Relaxed structures: CO2

In CO2 at 1.5 GPa, every O atom was replaced by S, Se or Te. Each began in the structure of CO2, and the atoms and the lattice relaxed at 1.5 GPa within its symmetry.

CO2 (P42/mnm), at 1.5 GPa, relaxed in r2SCAN+D3(BJ) (our DFT code) (doubtful):
{"group": "P4_2/mnm", "cell": {"a": 4.061, "c": 4.542}, "sites": [["C", "2a", 0, 0, 0], ["O", "4f", 0.2018, 0.2018, 0]]}

CO2 (P42/mnm), at 1.5 GPa, relaxed in rVV10 (our DFT code):
{"group": "P4_2/mnm", "cell": {"a": 4.069, "c": 4.553}, "sites": [["C", "2a", 0, 0, 0], ["O", "4f", 0.2035, 0.2035, 0]]}

CO2 (P42/mnm), at 1.5 GPa, relaxed in rev-vdW-DF2 (VASP):
{"group": "P4_2/mnm", "cell": {"a": 4.068, "c": 4.571}, "sites": [["C", "2a", 0, 0, 0], ["O", "4f", 0.2039, 0.2039, 0]]}

CO2 (P42/mnm), at 1.5 GPa, relaxed in optB88-vdW (CP2K):
{"group": "P4_2/mnm", "cell": {"a": 4.002, "c": 4.627}, "sites": [["C", "2a", 0, 0, 0], ["O", "4f", 0.2072, 0.2072, 0]]}

CS2 (P42/mnm), at 1.5 GPa, relaxed in rev-vdW-DF2 (VASP):
{"group": "P4_2/mnm", "cell": {"a": 4.898, "c": 5.609}, "sites": [["C", "2a", 0, 0, 0], ["S", "4f", 0.2242, 0.2242, 0]]}

CS2 (P42/mnm), at 1.5 GPa, relaxed in optB88-vdW (CP2K):
{"group": "P4_2/mnm", "cell": {"a": 4.92, "c": 5.643}, "sites": [["C", "2a", 0, 0, 0], ["S", "4f", 0.224, 0.224, 0]]}

CSe2 (P42/mnm), at 1.5 GPa, relaxed in r2SCAN+D3(BJ) (our DFT code):
{"group": "P4_2/mnm", "cell": {"a": 5.202, "c": 5.779}, "sites": [["C", "2a", 0, 0, 0], ["Se", "4f", 0.2292, 0.2292, 0]]}

CSe2 (P42/mnm), at 1.5 GPa, relaxed in rVV10 (our DFT code):
{"group": "P4_2/mnm", "cell": {"a": 5.206, "c": 5.726}, "sites": [["C", "2a", 0, 0, 0], ["Se", "4f", 0.2321, 0.2321, 0]]}

CSe2 (P42/mnm), at 1.5 GPa, relaxed in optB88-vdW (CP2K):
{"group": "P4_2/mnm", "cell": {"a": 5.216, "c": 5.798}, "sites": [["C", "2a", 0, 0, 0], ["Se", "4f", 0.2312, 0.2312, 0]]}

CTe2 (P42/mnm), at 1.5 GPa, relaxed in r2SCAN+D3(BJ) (our DFT code):
{"group": "P4_2/mnm", "cell": {"a": 6.594, "c": 4.386}, "sites": [["C", "2a", 0, 0, 0], ["Te", "4f", 0.204, 0.204, 0]]}

CTe2 (P42/mnm), at 1.5 GPa, relaxed in rVV10 (our DFT code):
{"group": "P4_2/mnm", "cell": {"a": 6.549, "c": 4.388}, "sites": [["C", "2a", 0, 0, 0], ["Te", "4f", 0.2083, 0.2083, 0]]}

CTe2 (P42/mnm), at 1.5 GPa, relaxed in rev-vdW-DF2 (VASP):
{"group": "P4_2/mnm", "cell": {"a": 6.495, "c": 4.334}, "sites": [["C", "2a", 0, 0, 0], ["Te", "4f", 0.2096, 0.2096, 0]]}

CTe2 (P42/mnm), at 1.5 GPa, relaxed in optB88-vdW (CP2K):
{"group": "P4_2/mnm", "cell": {"a": 6.653, "c": 4.387}, "sites": [["C", "2a", 0, 0, 0], ["Te", "4f", 0.2053, 0.2053, 0]]}
